Relaxed structures: GaAlO3

In GaAlO3, one Ga atom in 8 was replaced by Sn or Pb. All runs used one cell of 40 atoms, in which the atoms and the lattice relaxed.

Sn substituting for Ga in GaAlO3 (R32), 1 in 8, relaxed in PBEsol (VASP):
{"group": "R3", "cell": {"a": 9.905, "c": 13.301}, "sites": [["Al", "3a", 0, 0, 0.3954], ["Al", "3a", 0, 0, 0.6014], ["Al", "9b", 0.0019, 0.4992, 0.604], ["Al", "9b", 0.0072, 0.5037, 0.3963], ["Ga", "3a", 0, 0, 0.8934], ["Ga", "9b", 0.0008, 0.4994, 0.1062], ["Ga", "9b", 0.1678, 0.8289, 0.2303], ["O", "9b", 0.0012, 0.1456, 0.4993], ["O", "9b", 0.0079, 0.8335, 0.3314], ["O", "9b", 0.0102, 0.3355, 0.3347], ["O", "9b", 0.018, 0.1817, 0.8328], ["O", "9b", 0.0207, 0.6866, 0.8317], ["O", "9b", 0.1476, 0.4604, 0.8357], ["O", "9b", 0.165, 0.161, 0.9973], ["O", "9b", 0.169, 0.6765, 0.3321], ["Sn", "3a", 0, 0, 0.1138]]}

Pb substituting for Ga in GaAlO3 (R32), 1 in 8, spin-polarized, relaxed in PBEsol (VASP):
{"group": "R3", "cell": {"a": 9.932, "c": 13.306}, "sites": [["Al", "3a", 0, 0, 0.3949], ["Al", "3a", 0, 0, 0.601], ["Al", "9b", 0.004, 0.4993, 0.6043], ["Al", "9b", 0.0077, 0.5045, 0.396], ["Ga", "3a", 0, 0, 0.8985], ["Ga", "9b", 0.1653, 0.3344, 0.4402], ["Ga", "9b", 0.1686, 0.8273, 0.2308], ["O", "9b", 0.0027, 0.1458, 0.4986], ["O", "9b", 0.0073, 0.8343, 0.329], ["O", "9b", 0.012, 0.337, 0.3352], ["O", "9b", 0.0173, 0.1782, 0.8327], ["O", "9b", 0.0206, 0.6854, 0.8301], ["O", "9b", 0.1364, 0.4491, 0.8363], ["O", "9b", 0.1681, 0.1628, 0.9955], ["O", "9b", 0.1695, 0.6769, 0.3315], ["Pb", "3a", 0, 0, 0.1251]]}
